Relaxed structures: Ti5C2N3

In Ti5C2N3, every Ti atom was replaced by Zr or Nb. Each began in the structure of Ti5C2N3, and the atoms and the lattice relaxed within its symmetry.

Ti5C2N3 (C2/m), relaxed in revPBE (SIESTA):
{"group": "C2/m", "cell": {"a": 9.632, "b": 4.296, "c": 6.806, "beta": 134.94}, "sites": [["C", "4i", 0.0997, 0.5, 0.299], ["N", "2c", 0, 0, 0.5], ["N", "4i", 0.2018, 0, 0.1016], ["Ti", "2d", 0, 0.5, 0.5], ["Ti", "4i", 0.1011, 0, 0.304], ["Ti", "4i", 0.1949, 0.5, 0.095]]}

Zr5C2N3 (C2/m), relaxed in r2SCAN (VASP):
{"group": "C2/m", "cell": {"a": 10.381, "b": 4.629, "c": 7.339, "beta": 134.96}, "sites": [["C", "4i", 0.0991, 0.5, 0.2981], ["N", "2c", 0, 0, 0.5], ["N", "4i", 0.2025, 0, 0.1026], ["Zr", "2d", 0, 0.5, 0.5], ["Zr", "4i", 0.1012, 0, 0.3035], ["Zr", "4i", 0.1959, 0.5, 0.0963]]}

Zr5C2N3 (C2/m), relaxed in revPBE (SIESTA):
{"group": "C2/m", "cell": {"a": 10.439, "b": 4.653, "c": 7.38, "beta": 134.94}, "sites": [["C", "4i", 0.0993, 0.5, 0.2983], ["N", "2c", 0, 0, 0.5], ["N", "4i", 0.2024, 0, 0.1026], ["Zr", "2d", 0, 0.5, 0.5], ["Zr", "4i", 0.1015, 0, 0.3041], ["Zr", "4i", 0.1953, 0.5, 0.0958]]}

Nb5C2N3 (C2/m), relaxed in PBEsol (VASP):
{"group": "C2/m", "cell": {"a": 9.859, "b": 4.393, "c": 6.98, "beta": 134.82}, "sites": [["C", "4i", 0.0968, 0.5, 0.8933], ["N", "2c", 0, 0, 0.5], ["N", "4i", 0.1994, 0, 0.3042], ["Nb", "2d", 0, 0.5, 0.5], ["Nb", "4i", 0.1085, 0, 0.9102], ["Nb", "4i", 0.1926, 0.5, 0.2833]]}

Nb5C2N3 (C2/m), relaxed in revPBE (SIESTA):
{"group": "C2/m", "cell": {"a": 10.002, "b": 4.447, "c": 7.082, "beta": 134.78}, "sites": [["C", "4i", 0.0964, 0.5, 0.8922], ["N", "2c", 0, 0, 0.5], ["N", "4i", 0.1988, 0, 0.3041], ["Nb", "2d", 0, 0.5, 0.5], ["Nb", "4i", 0.111, 0, 0.9123], ["Nb", "4i", 0.1897, 0.5, 0.279]]}

Zr5C2N3 (C2/m), held on the lattice of Ti5C2N3, relaxed in r2SCAN (VASP):
{"group": "C2/m", "cell": {"a": 9.567, "b": 4.267, "c": 6.761, "beta": 134.95}, "sites": [["C", "4i", 0.0997, 0.5, 0.2988], ["N", "2c", 0, 0, 0.5], ["N", "4i", 0.2017, 0, 0.1026], ["Zr", "2d", 0, 0.5, 0.5], ["Zr", "4i", 0.0993, 0, 0.2996], ["Zr", "4i", 0.1998, 0.5, 0.0996]]}

Zr5C2N3 (C2/m), held on the lattice of Ti5C2N3, relaxed in PBEsol (VASP):
{"group": "C2/m", "cell": {"a": 9.488, "b": 4.234, "c": 6.706, "beta": 134.96}, "sites": [["C", "4i", 0.1, 0.5, 0.2991], ["N", "2c", 0, 0, 0.5], ["N", "4i", 0.2016, 0, 0.1028], ["Zr", "2d", 0, 0.5, 0.5], ["Zr", "4i", 0.0987, 0, 0.2988], ["Zr", "4i", 0.2007, 0.5, 0.1002]]}

Zr5C2N3 (C2/m), held on the lattice of Ti5C2N3, relaxed in revPBE (SIESTA):
{"group": "C2/m", "cell": {"a": 9.632, "b": 4.296, "c": 6.806, "beta": 134.94}, "sites": [["C", "4i", 0.0998, 0.5, 0.299], ["N", "2c", 0, 0, 0.5], ["N", "4i", 0.2016, 0, 0.1024], ["Zr", "2d", 0, 0.5, 0.5], ["Zr", "4i", 0.0995, 0, 0.3], ["Zr", "4i", 0.1994, 0.5, 0.0993]]}
